Relaxed structures: In4Ga3As3Sb4

Hydrostatic pressure was applied to In4Ga3As3Sb4. The atoms and the lattice relaxed at each pressure.

In4Ga3As3Sb4 (Cm), relaxed in PBEsol (VASP):
{"group": "Cm", "cell": {"a": 18.978, "b": 4.368, "c": 10.64, "beta": 112.13}, "sites": [["As", "2a", 0.1479, 0, 0.1933], ["As", "2a", 0.2791, 0, 0.6073], ["As", "2a", 0.4987, 0.5, 0.7553], ["Ga", "2a", 0.1485, 0, 0.4269], ["Ga", "2a", 0.2802, 0, 0.8405], ["Ga", "2a", 0.4299, 0, 0.28], ["In", "2a", 0.0076, 0, 0.009], ["In", "2a", 0.0624, 0.5, 0.7045], ["In", "2a", 0.2153, 0.5, 0.1509], ["In", "2a", 0.3548, 0.5, 0.5884], ["Sb", "2a", 0.0739, 0.5, 0.4486], ["Sb", "2a", 0.2141, 0.5, 0.8859], ["Sb", "2a", 0.3666, 0.5, 0.3323], ["Sb", "2a", 0.421, 0, 0.0271]]}

In4Ga3As3Sb4 (Cm), at 1.5 GPa, relaxed in r2SCAN (VASP):
{"group": "Cm", "cell": {"a": 18.892, "b": 4.342, "c": 10.584, "beta": 112.18}, "sites": [["As", "2a", 0.1481, 0, 0.1936], ["As", "2a", 0.2789, 0, 0.6075], ["As", "2a", 0.4986, 0.5, 0.7554], ["Ga", "2a", 0.1487, 0, 0.4268], ["Ga", "2a", 0.2801, 0, 0.8406], ["Ga", "2a", 0.4298, 0, 0.2799], ["In", "2a", 0.0077, 0, 0.0094], ["In", "2a", 0.0621, 0.5, 0.7038], ["In", "2a", 0.2155, 0.5, 0.151], ["In", "2a", 0.3547, 0.5, 0.5887], ["Sb", "2a", 0.074, 0.5, 0.4481], ["Sb", "2a", 0.2139, 0.5, 0.8855], ["Sb", "2a", 0.3669, 0.5, 0.3327], ["Sb", "2a", 0.4209, 0, 0.027]]}

In4Ga3As3Sb4 (Cm), at 1.5 GPa, relaxed in PBEsol (VASP):
{"group": "Cm", "cell": {"a": 18.806, "b": 4.328, "c": 10.543, "beta": 112.13}, "sites": [["As", "2a", 0.1484, 0, 0.1938], ["As", "2a", 0.279, 0, 0.6071], ["As", "2a", 0.4988, 0.5, 0.756], ["Ga", "2a", 0.1486, 0, 0.427], ["Ga", "2a", 0.2798, 0, 0.8401], ["Ga", "2a", 0.4297, 0, 0.2794], ["In", "2a", 0.0081, 0, 0.0101], ["In", "2a", 0.0618, 0.5, 0.7033], ["In", "2a", 0.2158, 0.5, 0.1511], ["In", "2a", 0.3548, 0.5, 0.5893], ["Sb", "2a", 0.0739, 0.5, 0.4477], ["Sb", "2a", 0.2136, 0.5, 0.8855], ["Sb", "2a", 0.3671, 0.5, 0.3334], ["Sb", "2a", 0.4207, 0, 0.0262]]}

In4Ga3As3Sb4 (Cm), at 3 GPa, relaxed in r2SCAN (VASP):
{"group": "Cm", "cell": {"a": 18.745, "b": 4.308, "c": 10.5, "beta": 112.19}, "sites": [["As", "2a", 0.1486, 0, 0.1941], ["As", "2a", 0.2788, 0, 0.6074], ["As", "2a", 0.4987, 0.5, 0.756], ["Ga", "2a", 0.1488, 0, 0.427], ["Ga", "2a", 0.2797, 0, 0.8403], ["Ga", "2a", 0.4297, 0, 0.2794], ["In", "2a", 0.0082, 0, 0.0104], ["In", "2a", 0.0616, 0.5, 0.7028], ["In", "2a", 0.2159, 0.5, 0.1511], ["In", "2a", 0.3547, 0.5, 0.5894], ["Sb", "2a", 0.074, 0.5, 0.4474], ["Sb", "2a", 0.2135, 0.5, 0.8852], ["Sb", "2a", 0.3673, 0.5, 0.3335], ["Sb", "2a", 0.4206, 0, 0.0263]]}

In4Ga3As3Sb4 (Cm), at 3 GPa, relaxed in PBEsol (VASP):
{"group": "Cm", "cell": {"a": 18.653, "b": 4.293, "c": 10.456, "beta": 112.13}, "sites": [["As", "2a", 0.149, 0, 0.1945], ["As", "2a", 0.2789, 0, 0.6071], ["As", "2a", 0.499, 0.5, 0.7568], ["Ga", "2a", 0.1488, 0, 0.4273], ["Ga", "2a", 0.2792, 0, 0.8397], ["Ga", "2a", 0.4294, 0, 0.2784], ["In", "2a", 0.0086, 0, 0.0115], ["In", "2a", 0.0612, 0.5, 0.7018], ["In", "2a", 0.2163, 0.5, 0.1514], ["In", "2a", 0.3549, 0.5, 0.5903], ["Sb", "2a", 0.0737, 0.5, 0.4466], ["Sb", "2a", 0.2131, 0.5, 0.885], ["Sb", "2a", 0.3677, 0.5, 0.3345], ["Sb", "2a", 0.4202, 0, 0.0252]]}

In4Ga3As3Sb4 (Cm), at 4.5 GPa, relaxed in r2SCAN (VASP):
{"group": "Cm", "cell": {"a": 18.613, "b": 4.278, "c": 10.423, "beta": 112.19}, "sites": [["As", "2a", 0.1491, 0, 0.1945], ["As", "2a", 0.2787, 0, 0.6073], ["As", "2a", 0.4988, 0.5, 0.7565], ["Ga", "2a", 0.1488, 0, 0.4272], ["Ga", "2a", 0.2793, 0, 0.84], ["Ga", "2a", 0.4295, 0, 0.2787], ["In", "2a", 0.0086, 0, 0.0114], ["In", "2a", 0.0611, 0.5, 0.7018], ["In", "2a", 0.2163, 0.5, 0.1513], ["In", "2a", 0.3547, 0.5, 0.5901], ["Sb", "2a", 0.0739, 0.5, 0.4466], ["Sb", "2a", 0.2131, 0.5, 0.8848], ["Sb", "2a", 0.3677, 0.5, 0.3344], ["Sb", "2a", 0.4203, 0, 0.0255]]}

In4Ga3As3Sb4 (Cm), at 4.5 GPa, relaxed in PBEsol (VASP):
{"group": "Cm", "cell": {"a": 18.497, "b": 4.265, "c": 10.37, "beta": 112.11}, "sites": [["As", "2a", 0.1497, 0, 0.1949], ["As", "2a", 0.2788, 0, 0.6069], ["As", "2a", 0.4993, 0.5, 0.7577], ["Ga", "2a", 0.1488, 0, 0.4273], ["Ga", "2a", 0.2786, 0, 0.8393], ["Ga", "2a", 0.429, 0, 0.2774], ["In", "2a", 0.009, 0, 0.0129], ["In", "2a", 0.0605, 0.5, 0.7004], ["In", "2a", 0.217, 0.5, 0.1518], ["In", "2a", 0.355, 0.5, 0.5915], ["Sb", "2a", 0.0736, 0.5, 0.4455], ["Sb", "2a", 0.2126, 0.5, 0.8846], ["Sb", "2a", 0.3684, 0.5, 0.3359], ["Sb", "2a", 0.4199, 0, 0.024]]}
